Relaxed structures from a DFT study of Ni on Ti's site in TiO2 (P42/mnm)

They can include metastable forms and reference structures, such as a clean host or a free molecule. Learned potentials proposed many of the starting structures, and made any amorphous part.

A periodic cell (NiO52Ti25, charge -2, atomic moments summing to 2 μB), relaxed in r2SCAN:
78
Lattice="9.1927 0 -2.9531 0 4.5963 -8.8593 4.5963 9.1927 0" pbc="T T T"
Ti 11.528 11.507 -10.364
O 8.261 5.526 -10.267
Ti 6.937 6.853 -10.341
O 10.091 8.291 -10.334
O 8.302 10.085 -10.343
O 10.095 12.895 -10.329
Ni 0.002 4.596 -8.859
Ti 4.6 4.6 -8.854
Ti 9.198 4.59 -8.93
O 1.423 6.017 -8.858
O 10.593 5.996 -8.854
O 3.205 7.801 -8.857
Ti 9.194 9.219 -8.868
O 6.001 10.591 -8.858
O 10.584 10.593 -8.857
O 7.796 12.386 -8.859
O 12.39 12.393 -8.859
O 5.975 6.006 -8.845
O 7.785 7.811 -8.848
Ti 4.605 9.169 -8.847
O 5.494 3.703 -7.387
O 3.693 5.491 -7.376
O 8.291 5.504 -7.379
Ti 2.27 6.873 -7.402
Ti 6.915 6.893 -7.389
O 5.497 8.296 -7.377
O 10.097 8.291 -7.382
O 3.702 10.096 -7.374
O 8.297 10.084 -7.379
O 12.885 10.099 -7.388
Ti 6.858 11.516 -7.375
Ti 11.498 11.477 -7.393
O 0.934 3.661 -7.315
O 3.219 3.185 -5.893
O 7.783 3.214 -5.924
Ti 4.605 4.59 -5.893
Ti 9.206 4.61 -5.939
O 5.997 5.995 -5.906
O 10.591 5.994 -5.912
O 3.203 7.795 -5.9
O 7.797 7.793 -5.905
Ti 4.585 9.181 -5.872
Ti 9.193 9.2 -5.918
O 6.01 10.575 -5.888
O 10.574 10.604 -5.919
O 12.859 10.127 -4.497
Ti 2.299 2.31 -4.42
Ti 6.937 2.271 -4.437
O 0.908 3.691 -4.424
O 5.496 3.705 -4.432
O 10.091 3.693 -4.438
O 3.696 5.498 -4.43
O 8.297 5.493 -4.435
Ti 2.303 6.894 -4.429
Ti 6.88 6.898 -4.424
Ti 11.523 6.912 -4.41
O 5.503 8.285 -4.432
O 10.1 8.297 -4.436
O 8.299 10.087 -4.425
O 1.403 1.396 -2.953
O 5.998 1.402 -2.953
O 3.209 3.196 -2.955
O 7.792 3.197 -2.953
Ti 9.188 4.615 -2.965
O 6.008 5.977 -2.964
O 10.588 5.987 -2.954
O 3.201 7.793 -2.958
O 7.818 7.783 -2.966
O 12.37 7.772 -2.953
Ti 9.192 9.187 -2.957
Ti 4.601 4.569 -2.942
Ti 4.601 9.195 -2.878
O 3.698 0.894 -1.482
O 5.49 3.704 -1.468
O 3.703 5.498 -1.478
Ti 6.858 6.927 -1.471
O 5.533 8.261 -1.544
Ti 2.266 2.281 -1.449

A periodic cell (NiO52Ti25), relaxed in r2SCAN:
78
Lattice="9.1927 0 -2.9531 0 4.5963 -8.8593 4.5963 9.1927 0" pbc="T T T"
O 8.319 5.48 -10.376
Ti 6.922 6.893 -10.344
O 10.102 8.31 -10.334
O 8.303 10.111 -10.333
Ti 11.533 11.537 -10.313
O 10.097 12.894 -10.331
Ni 0.006 4.603 -8.852
Ti 4.612 4.607 -8.851
Ti 9.193 4.603 -8.883
O 1.347 5.946 -8.856
O 6.02 5.983 -8.861
O 3.168 7.759 -8.857
O 7.814 7.789 -8.86
Ti 9.198 9.212 -8.853
O 5.989 10.581 -8.855
O 10.607 10.608 -8.858
O 7.796 12.392 -8.851
O 10.587 5.995 -8.845
Ti 4.586 9.18 -8.848
O 12.406 12.399 -8.837
O 0.877 3.717 -7.423
O 5.502 3.694 -7.369
O 3.706 5.499 -7.378
O 8.299 5.501 -7.382
Ti 2.282 6.873 -7.367
Ti 6.906 6.899 -7.378
Ti 11.49 6.893 -7.366
O 5.493 8.286 -7.379
O 10.1 8.304 -7.38
O 3.697 10.086 -7.377
O 8.295 10.1 -7.379
O 12.89 10.087 -7.365
Ti 6.873 11.505 -7.394
Ti 11.485 11.474 -7.358
O 3.186 3.21 -5.914
O 7.821 3.189 -5.891
Ti 4.606 4.597 -5.893
Ti 9.196 4.601 -5.904
O 6 5.997 -5.898
O 10.603 6.013 -5.888
O 3.196 7.787 -5.913
O 7.795 7.799 -5.9
Ti 4.59 9.19 -5.889
Ti 9.192 9.198 -5.898
O 5.978 10.608 -5.908
O 10.611 10.587 -5.885
O 8.325 0.886 -4.374
Ti 2.3 2.32 -4.433
Ti 6.93 2.295 -4.393
O 0.907 3.711 -4.431
O 5.504 3.695 -4.422
O 10.102 3.713 -4.422
O 3.697 5.493 -4.421
O 8.303 5.512 -4.419
Ti 6.89 6.896 -4.419
Ti 11.532 6.933 -4.424
O 5.498 8.297 -4.416
O 10.092 8.299 -4.421
O 8.297 10.102 -4.427
O 1.394 1.4 -2.961
O 3.211 7.802 -2.954
O 6.003 1.405 -2.945
O 3.192 3.189 -2.941
O 7.807 3.216 -2.944
Ti 4.599 4.583 -2.94
Ti 9.234 4.64 -2.942
O 5.984 6.008 -2.936
O 10.631 6.04 -2.942
O 7.777 7.814 -2.937
O 12.454 7.855 -2.947
Ti 4.612 9.201 -2.916
Ti 9.188 9.197 -2.947
O 3.704 0.902 -1.467
Ti 2.268 2.273 -1.468
O 5.495 3.688 -1.466
O 3.695 5.487 -1.466
Ti 6.882 6.911 -1.454
O 5.48 8.318 -1.421

A periodic cell (NiO52Ti25, charge -4), relaxed in r2SCAN:
78
Lattice="9.1927 0 -2.9531 0 4.5963 -8.8593 4.5963 9.1927 0" pbc="T T T"
Ni 9.192 4.602 -11.797
Ti 11.542 11.523 -10.376
Ti 6.932 6.874 -10.349
O 10.093 8.287 -10.327
O 8.307 10.08 -10.337
O 10.11 12.906 -10.322
O 8.238 5.554 -10.248
Ti 9.2 4.6 -8.971
O 1.399 5.993 -8.854
Ti 9.199 9.213 -8.862
Ti 4.621 4.611 -8.846
O 5.957 6.019 -8.828
O 10.59 5.99 -8.835
O 3.213 7.825 -8.847
O 7.786 7.83 -8.83
Ti 4.621 9.168 -8.829
O 6.009 10.587 -8.849
O 10.581 10.599 -8.845
O 7.814 12.386 -8.849
O 12.403 12.408 -8.838
O 5.502 3.71 -7.379
O 3.686 5.49 -7.368
O 8.291 5.511 -7.371
Ti 2.258 6.86 -7.428
Ti 6.936 6.884 -7.377
O 5.498 8.299 -7.368
O 10.1 8.289 -7.374
O 3.712 10.111 -7.367
O 8.314 10.086 -7.364
O 12.89 10.107 -7.38
Ti 6.872 11.514 -7.378
Ti 11.514 11.479 -7.398
O 0.957 3.644 -7.298
O 3.233 3.189 -5.876
O 7.787 3.229 -5.922
Ti 4.593 4.572 -5.887
Ti 9.221 4.62 -5.94
O 5.999 6 -5.9
O 10.589 5.994 -5.911
O 3.211 7.805 -5.884
O 7.799 7.798 -5.897
Ti 4.583 9.173 -5.854
Ti 9.205 9.219 -5.907
O 6.015 10.565 -5.872
O 10.568 10.609 -5.918
O 8.248 0.953 -4.488
Ti 2.271 2.31 -4.408
Ti 6.94 2.289 -4.431
O 0.91 3.691 -4.415
O 5.486 3.71 -4.429
O 10.087 3.689 -4.428
O 3.701 5.509 -4.423
O 8.302 5.501 -4.428
Ti 2.3 6.893 -4.423
Ti 6.864 6.906 -4.419
Ti 11.549 6.943 -4.371
O 5.507 8.287 -4.422
O 10.112 8.307 -4.427
O 8.298 10.088 -4.417
O 1.395 1.39 -2.957
O 3.218 3.199 -2.952
Ti 9.183 4.645 -2.961
O 6.014 5.968 -2.965
O 10.587 5.976 -2.952
O 3.208 7.81 -2.964
O 7.84 7.781 -2.968
Ti 9.181 9.196 -2.951
O 5.987 1.411 -2.948
O 7.79 3.214 -2.949
Ti 4.591 4.575 -2.932
O 12.402 7.81 -2.943
Ti 4.59 9.201 -2.831
O 3.691 0.893 -1.474
O 5.492 3.719 -1.455
O 3.707 5.513 -1.47
Ti 6.861 6.936 -1.46
O 5.557 8.247 -1.548
Ti 2.257 2.282 -1.423

A periodic cell (NiO52Ti25, charge -4, atomic moments summing to 2 μB), relaxed in r2SCAN:
78
Lattice="9.1927 0 -2.9531 0 4.5963 -8.8593 4.5963 9.1927 0" pbc="T T T"
Ti 11.523 11.502 -10.365
O 8.257 5.525 -10.256
Ti 6.93 6.856 -10.347
O 10.093 8.291 -10.331
O 8.301 10.086 -10.341
O 10.098 12.896 -10.328
Ni 0.002 4.596 -8.858
Ti 4.604 4.603 -8.856
Ti 9.204 4.59 -8.929
O 1.414 6.007 -8.861
O 10.592 5.99 -8.855
O 3.201 7.805 -8.857
O 7.781 7.813 -8.853
Ti 9.197 9.212 -8.867
O 6.002 10.588 -8.863
O 7.798 12.386 -8.859
O 5.973 6.009 -8.846
Ti 4.608 9.168 -8.849
O 10.578 10.596 -8.847
O 12.39 12.399 -8.849
O 5.497 3.706 -7.39
O 3.693 5.492 -7.378
O 8.293 5.503 -7.378
Ti 2.27 6.872 -7.399
Ti 6.923 6.898 -7.384
O 5.498 8.297 -7.383
O 10.097 8.292 -7.381
O 3.704 10.096 -7.374
O 8.293 10.081 -7.379
O 12.889 10.097 -7.392
Ti 6.863 11.503 -7.369
Ti 11.5 11.487 -7.401
O 0.932 3.657 -7.306
O 3.222 3.181 -5.904
O 7.778 3.221 -5.914
Ti 4.597 4.586 -5.895
Ti 9.209 4.615 -5.934
O 6 5.992 -5.91
O 10.587 5.992 -5.91
O 3.206 7.797 -5.902
O 7.794 7.795 -5.902
Ti 4.582 9.175 -5.877
Ti 9.199 9.202 -5.916
O 6.014 10.568 -5.898
O 10.571 10.607 -5.908
O 12.862 10.132 -4.506
Ti 2.294 2.302 -4.412
Ti 6.932 2.284 -4.443
O 0.905 3.693 -4.42
O 5.5 3.707 -4.432
O 10.089 3.693 -4.439
O 3.698 5.497 -4.431
O 8.295 5.491 -4.429
Ti 2.302 6.894 -4.428
Ti 6.871 6.89 -4.428
Ti 11.523 6.914 -4.41
O 5.5 8.286 -4.434
O 10.1 8.296 -4.433
O 8.297 10.083 -4.423
O 1.405 1.39 -2.962
O 5.996 1.402 -2.952
O 3.215 3.192 -2.965
Ti 9.186 4.618 -2.962
O 6.012 5.975 -2.958
O 10.592 5.984 -2.955
O 3.201 7.8 -2.956
O 7.821 7.779 -2.966
O 12.38 7.783 -2.952
Ti 9.188 9.185 -2.956
O 7.791 3.2 -2.948
Ti 4.597 4.576 -2.943
Ti 4.593 9.195 -2.881
O 5.537 8.263 -1.555
O 3.696 0.893 -1.485
O 5.492 3.702 -1.471
O 3.7 5.497 -1.482
Ti 6.865 6.929 -1.464
Ti 2.27 2.287 -1.448

A periodic cell (NiO52Ti25, charge -3, atomic moments summing to 1.1 μB), relaxed in r2SCAN:
78
Lattice="9.1927 0 -2.9531 0 4.5963 -8.8593 4.5963 9.1927 0" pbc="T T T"
Ti 6.932 6.854 -10.353
Ti 11.524 11.508 -10.372
O 8.267 5.528 -10.267
O 10.1 8.294 -10.329
O 8.311 10.092 -10.343
O 10.102 12.897 -10.327
Ni 0.007 4.598 -8.859
Ti 4.61 4.606 -8.856
Ti 9.205 4.591 -8.936
O 1.425 6.014 -8.865
O 10.598 5.996 -8.857
O 3.209 7.803 -8.858
O 7.788 7.816 -8.852
Ti 9.208 9.218 -8.87
O 6.006 10.589 -8.864
O 10.59 10.601 -8.851
O 7.803 12.385 -8.863
O 12.391 12.395 -8.858
O 5.984 6.013 -8.844
Ti 4.606 9.169 -8.847
O 5.501 3.707 -7.389
O 3.695 5.494 -7.377
O 8.3 5.505 -7.378
Ti 2.27 6.86 -7.406
Ti 6.934 6.905 -7.392
O 5.501 8.299 -7.384
O 10.103 8.295 -7.382
O 3.705 10.096 -7.376
O 8.301 10.086 -7.379
O 12.896 10.099 -7.389
Ti 6.872 11.513 -7.382
Ti 11.512 11.491 -7.395
O 0.935 3.663 -7.316
O 3.225 3.184 -5.902
O 7.785 3.223 -5.913
Ti 4.609 4.589 -5.895
Ti 9.22 4.621 -5.936
O 6.004 5.999 -5.91
O 10.597 5.999 -5.906
O 3.208 7.796 -5.906
O 7.8 7.795 -5.902
Ti 4.582 9.18 -5.877
Ti 9.205 9.211 -5.917
O 6.02 10.572 -5.899
O 10.579 10.61 -5.909
O 12.87 10.131 -4.496
Ti 2.293 2.304 -4.432
Ti 6.939 2.285 -4.441
O 0.908 3.696 -4.423
O 5.502 3.708 -4.433
O 10.098 3.697 -4.436
O 3.701 5.499 -4.43
O 8.303 5.495 -4.428
Ti 2.313 6.9 -4.43
Ti 6.874 6.898 -4.43
Ti 11.529 6.927 -4.409
O 5.504 8.289 -4.434
O 10.108 8.3 -4.435
O 8.302 10.089 -4.423
O 1.413 1.399 -2.955
O 6 1.409 -2.951
O 3.213 3.194 -2.96
Ti 9.191 4.617 -2.964
O 6.017 5.978 -2.962
O 10.594 5.991 -2.956
O 3.206 7.798 -2.957
O 7.819 7.781 -2.967
Ti 9.186 9.185 -2.957
O 7.798 3.204 -2.947
Ti 4.595 4.57 -2.94
O 12.378 7.779 -2.949
Ti 4.607 9.203 -2.873
O 3.702 0.898 -1.484
O 5.493 3.702 -1.469
O 3.705 5.501 -1.484
Ti 6.863 6.923 -1.467
O 5.536 8.264 -1.545
Ti 2.276 2.291 -1.45

A periodic cell (NiO52Ti25, charge -1, atomic moments summing to 1 μB), relaxed in r2SCAN:
78
Lattice="9.1927 0 -2.9531 0 4.5963 -8.8593 4.5963 9.1927 0" pbc="T T T"
O 8.308 5.481 -10.374
Ti 6.921 6.872 -10.355
Ti 11.527 11.51 -10.358
O 10.095 8.298 -10.335
O 8.29 10.094 -10.335
O 10.088 12.886 -10.336
Ni 0.002 4.596 -8.859
Ti 4.611 4.596 -8.857
Ti 9.196 4.587 -8.927
O 1.42 6.013 -8.858
O 6.009 5.985 -8.867
O 10.591 5.992 -8.857
O 3.205 7.799 -8.86
O 7.806 7.782 -8.867
Ti 9.206 9.214 -8.869
O 5.994 10.588 -8.858
O 7.799 12.392 -8.858
O 12.394 12.389 -8.854
Ti 4.597 9.162 -8.847
O 10.589 10.588 -8.848
O 0.886 3.703 -7.42
O 5.501 3.694 -7.378
O 3.707 5.5 -7.382
O 8.292 5.492 -7.393
Ti 2.271 6.871 -7.398
Ti 6.922 6.893 -7.39
O 5.502 8.29 -7.381
O 10.093 8.291 -7.381
O 3.7 10.088 -7.377
O 8.288 10.09 -7.381
O 12.893 10.091 -7.371
Ti 6.876 11.497 -7.389
Ti 11.5 11.474 -7.382
O 3.193 3.207 -5.913
O 7.807 3.185 -5.901
Ti 4.604 4.599 -5.901
Ti 9.208 4.611 -5.931
O 5.997 5.997 -5.905
O 10.589 5.992 -5.913
O 3.205 7.797 -5.898
O 7.796 7.792 -5.906
Ti 4.583 9.18 -5.88
Ti 9.193 9.189 -5.91
O 5.986 10.604 -5.91
O 10.6 10.582 -5.898
O 8.311 0.893 -4.392
Ti 2.296 2.313 -4.43
Ti 6.919 2.291 -4.423
O 0.9 3.698 -4.44
O 5.505 3.699 -4.43
O 10.093 3.701 -4.435
O 3.7 5.497 -4.43
O 8.291 5.499 -4.43
Ti 2.303 6.894 -4.429
Ti 6.873 6.898 -4.423
Ti 11.523 6.915 -4.413
O 5.502 8.297 -4.419
O 10.085 8.289 -4.43
O 8.292 10.095 -4.433
O 1.399 1.399 -2.957
O 5.994 1.396 -2.955
O 3.204 3.2 -2.963
O 7.8 3.2 -2.953
Ti 9.197 4.622 -2.964
O 10.588 5.989 -2.952
O 3.202 7.797 -2.955
O 12.373 7.776 -2.953
Ti 9.18 9.191 -2.954
Ti 4.589 4.574 -2.941
O 5.988 6.006 -2.945
O 7.784 7.804 -2.945
Ti 4.602 9.198 -2.882
O 3.704 0.903 -1.476
Ti 2.266 2.279 -1.455
O 5.503 3.694 -1.476
O 3.699 5.491 -1.477
Ti 6.873 6.91 -1.457
O 5.485 8.307 -1.437

A periodic cell (NiO52Ti25, charge -1, atomic moments summing to 2.9 μB), relaxed in r2SCAN:
78
Lattice="9.1927 0 -2.9531 0 4.5963 -8.8593 4.5963 9.1927 0" pbc="T T T"
O 8.276 5.515 -10.295
Ti 6.929 6.863 -10.342
O 10.094 8.288 -10.335
O 8.302 10.089 -10.34
Ti 11.52 11.505 -10.349
O 10.098 12.893 -10.331
Ni 0.002 4.596 -8.859
Ti 4.605 4.602 -8.856
Ti 9.189 4.59 -8.906
O 1.4 5.993 -8.859
O 5.985 6.001 -8.852
O 10.59 5.988 -8.856
O 3.196 7.79 -8.858
O 7.79 7.803 -8.854
Ti 4.599 9.167 -8.85
Ti 9.198 9.216 -8.869
O 5.996 10.591 -8.858
O 10.592 10.594 -8.858
O 7.793 12.391 -8.86
O 12.397 12.393 -8.859
O 0.912 3.683 -7.361
O 5.497 3.697 -7.385
O 3.693 5.493 -7.379
O 8.294 5.499 -7.378
Ti 2.276 6.877 -7.39
Ti 6.914 6.898 -7.39
O 5.495 8.294 -7.382
O 10.097 8.29 -7.382
O 3.699 10.097 -7.382
O 8.297 10.089 -7.38
O 12.888 10.095 -7.387
Ti 6.873 11.505 -7.387
Ti 11.493 11.478 -7.376
O 3.204 3.195 -5.904
O 7.793 3.201 -5.91
Ti 4.605 4.598 -5.896
Ti 9.205 4.604 -5.928
O 5.998 5.996 -5.906
O 10.594 5.995 -5.908
O 3.199 7.793 -5.904
O 7.796 7.793 -5.906
Ti 4.587 9.186 -5.883
Ti 9.191 9.191 -5.915
O 6 10.588 -5.902
O 10.59 10.593 -5.908
O 12.882 10.105 -4.451
Ti 2.303 2.31 -4.436
Ti 6.922 2.283 -4.424
O 0.905 3.694 -4.425
O 5.496 3.699 -4.431
O 10.095 3.692 -4.429
O 3.697 5.498 -4.429
O 8.299 5.494 -4.43
Ti 2.302 6.894 -4.429
Ti 6.88 6.892 -4.423
Ti 11.518 6.909 -4.422
O 5.5 8.29 -4.434
O 10.101 8.296 -4.432
O 8.296 10.091 -4.427
O 1.397 1.395 -2.953
O 6.001 1.397 -2.952
O 3.201 3.195 -2.954
O 7.797 3.197 -2.953
Ti 9.194 4.619 -2.961
O 6.003 5.985 -2.958
O 10.597 5.998 -2.953
O 3.203 7.801 -2.956
O 7.808 7.787 -2.959
O 12.393 7.796 -2.953
Ti 9.187 9.185 -2.955
Ti 4.596 4.572 -2.942
Ti 4.608 9.195 -2.904
O 3.696 0.896 -1.481
Ti 2.273 2.284 -1.463
O 5.491 3.699 -1.472
O 3.7 5.501 -1.477
Ti 6.865 6.921 -1.47
O 5.518 8.273 -1.516

A periodic cell (NiO128Ti63, charge -2, atomic moments summing to 2 μB), relaxed in r2SCAN:
192
Lattice="-9.1927 -9.1927 0 9.1927 -9.1927 0 0 -9.1927 11.8124" pbc="T T T"
O -1.399 -15.183 0
Ti -0.003 -13.791 0
O -3.194 -12.387 0
O 1.397 -12.392 0
O -5.99 -10.592 0
O -1.397 -10.59 0
O 3.198 -10.591 0
Ti -4.602 -9.195 -0.001
Ti 0 -9.193 0
Ti 4.601 -9.191 0
O -7.773 -7.773 0
O -3.199 -7.796 0
O 1.397 -7.796 0
O 5.989 -7.795 0
O -5.989 -5.988 0
O -1.398 -5.995 0
O 3.193 -6 0
Ti -4.597 -4.597 0
Ti 0.002 -4.596 0
Ti 4.596 -4.597 0
O -3.204 -3.205 0
O 1.398 -3.204 0
O -1.42 -1.421 0
Ni 0 -0.001 0
Ti 2.273 -16.112 1.45
Ti 6.921 -11.468 1.447
O -0.935 -17.451 1.542
Ti -2.263 -16.124 1.471
O -3.701 -14.685 1.479
O 0.894 -14.686 1.48
O -5.492 -12.894 1.48
O -0.899 -12.885 1.475
O 3.694 -12.888 1.477
Ti -6.929 -11.459 1.474
Ti -2.3 -11.492 1.48
Ti 2.298 -11.491 1.479
O -8.257 -10.129 1.542
O -3.693 -10.092 1.475
O 0.899 -10.093 1.478
O 5.493 -10.088 1.48
O -5.493 -8.299 1.48
O -0.9 -8.293 1.478
O 3.692 -8.295 1.475
Ti -2.299 -6.896 1.477
Ti 2.3 -6.895 1.48
O -3.695 -5.499 1.477
O 0.899 -5.501 1.475
O -0.895 -3.701 1.48
Ti 0.001 -18.388 2.875
Ti -4.595 -13.791 2.927
O -3.218 -16.978 2.965
O 1.402 -16.984 2.957
O -1.409 -15.168 2.965
O 3.201 -15.185 2.956
Ti -0.007 -13.794 2.954
Ti 4.596 -13.789 2.96
O -7.785 -12.411 2.965
O -3.194 -12.387 2.957
O 1.396 -12.39 2.953
O 5.991 -12.395 2.956
O -5.975 -10.602 2.965
O -1.397 -10.591 2.954
O 3.197 -10.59 2.953
O 7.791 -10.595 2.957
Ti -4.601 -9.2 2.953
Ti 0 -9.193 2.974
Ti 4.601 -9.187 2.953
O -3.198 -7.797 2.952
O 1.397 -7.796 2.954
O -1.397 -5.996 2.952
O 3.194 -6 2.957
Ti 0.006 -4.594 2.954
O 0.905 -19.291 4.434
O -0.905 -17.481 4.434
O 3.698 -17.488 4.429
Ti -2.293 -16.092 4.426
Ti 2.306 -16.079 4.41
O -3.697 -14.689 4.435
O 0.898 -14.688 4.429
O 5.498 -14.691 4.431
O -5.495 -12.89 4.435
O -0.896 -12.883 4.433
O 3.694 -12.888 4.431
O 8.294 -12.891 4.429
Ti -6.898 -11.488 4.428
Ti -2.294 -11.487 4.442
Ti 2.296 -11.49 4.431
Ti 6.886 -11.501 4.409
O -3.691 -10.09 4.433
O 0.901 -10.094 4.432
O 5.494 -10.091 4.429
O -0.901 -8.292 4.432
O 3.69 -8.297 4.433
Ti -2.296 -6.897 4.43
Ti 2.294 -6.9 4.442
O 0.896 -5.503 4.433
O -1.4 -19.786 5.901
Ti -0.001 -18.386 5.862
O -3.203 -16.987 5.909
O 1.399 -16.986 5.901
O 5.99 -16.986 5.903
O -5.996 -15.188 5.907
O -1.399 -15.183 5.909
O 3.197 -15.189 5.906
O 7.793 -15.183 5.903
Ti -4.596 -13.789 5.889
Ti 0 -13.79 5.906
Ti 4.596 -13.79 5.923
O -7.794 -12.396 5.909
O -3.197 -12.39 5.906
O 1.399 -12.396 5.903
O 5.995 -12.391 5.906
O -5.99 -10.593 5.909
O -1.4 -10.593 5.911
O 3.203 -10.592 5.904
Ti -4.597 -9.193 5.906
Ti 4.596 -9.193 5.906
O 1.4 -7.793 5.911
Ti 0 -4.597 5.906
Ti 0 -9.193 5.95
O -0.896 -22.076 7.379
Ti -2.295 -20.679 7.37
Ti 2.296 -20.682 7.383
O -3.69 -19.282 7.379
O 0.901 -19.287 7.38
O -5.495 -17.488 7.383
O -0.901 -17.485 7.38
O 3.69 -17.49 7.379
Ti -6.886 -16.079 7.403
Ti -2.297 -16.09 7.381
Ti 2.294 -16.093 7.37
Ti 6.898 -16.092 7.385
O -8.295 -14.688 7.383
O -3.695 -14.691 7.381
O 0.896 -14.696 7.379
O 5.495 -14.689 7.378
O -5.498 -12.888 7.381
O -0.898 -12.891 7.384
O 3.697 -12.89 7.377
Ti -2.307 -11.499 7.402
Ti 2.293 -11.487 7.386
O -3.698 -10.091 7.383
O 0.904 -10.098 7.378
O -0.905 -8.289 7.378
Ti 0 -18.386 8.839
O 5.974 -16.977 8.847
O 7.784 -15.168 8.847
O 1.408 -12.411 8.847
O 3.218 -10.602 8.847
Ti -0.006 -22.985 8.858
O -3.194 -21.579 8.855
O 1.396 -21.583 8.86
O -1.397 -19.784 8.858
O 3.197 -19.782 8.86
Ti -4.602 -18.392 8.859
Ti 4.601 -18.379 8.859
O -7.792 -16.984 8.855
O -3.198 -16.989 8.86
O 1.397 -16.989 8.858
O -5.991 -15.184 8.856
O -1.397 -15.189 8.86
O 3.193 -15.192 8.855
Ti -4.597 -13.79 8.853
Ti 0.007 -13.786 8.858
Ti 4.595 -13.789 8.885
O -3.202 -12.395 8.856
O -1.402 -10.595 8.855
Ti 0 -9.192 8.938
O 0.894 -23.878 10.333
O -0.9 -22.078 10.337
O 3.694 -22.08 10.335
Ti -2.301 -20.684 10.332
Ti 2.298 -20.683 10.335
O -3.693 -19.284 10.337
O 0.899 -19.286 10.334
O 5.493 -19.28 10.332
O -5.493 -17.491 10.332
O -0.9 -17.486 10.334
O 3.693 -17.487 10.338
O 8.257 -17.45 10.27
Ti -2.298 -16.088 10.334
Ti 2.3 -16.087 10.332
Ti 6.929 -16.12 10.339
O -3.695 -14.691 10.335
O 0.899 -14.694 10.338
O 5.491 -14.685 10.332
O -0.895 -12.893 10.332
O 3.7 -12.894 10.333
Ti 2.263 -11.457 10.341
O 0.935 -10.128 10.27
Ti -6.921 -16.111 10.365
Ti -2.273 -11.468 10.363
